Relaxed structures: ZrSnS4

Films of ZrSnS4 with (110) faces were cut to different thicknesses. Each has the bulk's composition, and bare surfaces. Indices refer to the conventional cell of the ordered crystal (Imma). On the cubic axes of the simpler crystal in which Zr and Sn aren't told apart, (110) is of the type {100}. The in-plane lattice was held at the bulk's, and all atoms relaxed.

ZrSnS4 (Imma), relaxed in PBE (CP2K):
{"group": "Imma", "cell": {"a": 7.359, "b": 7.462, "c": 10.663}, "sites": [["S", "8h", 0, 0.0104, 0.249], ["S", "8i", 0.2459, 0.25, 0.4963], ["Sn", "4b", 0, 0, 0.5], ["Zr", "4c", 0.25, 0.25, 0.25]]}

The (110) surface of ZrSnS4 (Imma), 5.1 Å film, relaxed in PBE (CP2K):
12
Lattice="7.4764 -0.0238 0 -0.1066 7.4757 0 0 0 15.5815" pbc="T T F"
S 0.244 4.001 6.001
S 3.361 7.446 6.335
S 7.397 0.348 6.42
S 3.773 3.471 6.579
Sn 2.139 5.261 6.739
Zr 1.691 2.077 6.778
Zr 7.268 0.131 8.804
Sn 3.981 7.124 8.842
S 5.789 5.51 9.003
S 1.476 1.945 9.162
S 1.81 5.878 9.246
S 5.327 1.557 9.581

The (110) surface of ZrSnS4 (Imma), 7.6 Å film, relaxed in PBE (CP2K):
18
Lattice="7.4764 -0.0238 0 -0.1066 7.4757 0 0 0 18.1259" pbc="T T F"
S 0.32 3.906 6.062
S 3.819 3.28 6.283
S 3.452 7.394 6.365
S 0 0.182 6.566
Zr 1.702 1.914 6.669
Sn 2.313 5.149 6.688
S 5.547 1.823 9.006
S 5.574 5.604 8.994
Zr 0.004 0.004 9.063
Sn 3.742 -0.008 9.063
S 1.805 1.857 9.132
S 1.832 5.637 9.12
Sn 5.065 2.312 11.438
Zr 5.676 5.546 11.457
S -0.098 7.302 11.56
S 3.927 0.066 11.761
S 3.559 4.18 11.843
S 7.058 3.554 12.063

The (110) surface of ZrSnS4 (Imma), 10.2 Å film, relaxed in PBE (CP2K):
24
Lattice="7.4764 -0.0238 0 -0.1066 7.4757 0 0 0 20.6702" pbc="T T F"
S 0.315 3.941 5.973
S 3.803 3.289 6.337
S 3.388 7.396 6.335
S 7.369 0.209 6.432
Zr 1.668 1.931 6.606
Sn 2.282 5.149 6.716
Zr 7.186 7.409 8.858
Sn 3.673 0.089 9.048
S 1.679 1.856 9.037
S 5.527 1.883 9.039
S 1.724 5.72 9.114
S 5.428 5.66 9.139
S 7.415 0.086 11.531
S 3.717 0.053 11.631
Sn 5.49 1.926 11.622
S 7.314 3.789 11.556
S 3.701 3.9 11.634
Zr 5.579 5.784 11.813
Sn 0.415 3.261 13.954
Zr 3.626 3.91 14.064
S 5.304 5.705 14.238
S 2.291 1.761 14.333
S 5.656 2.106 14.335
S 1.601 5.241 14.697
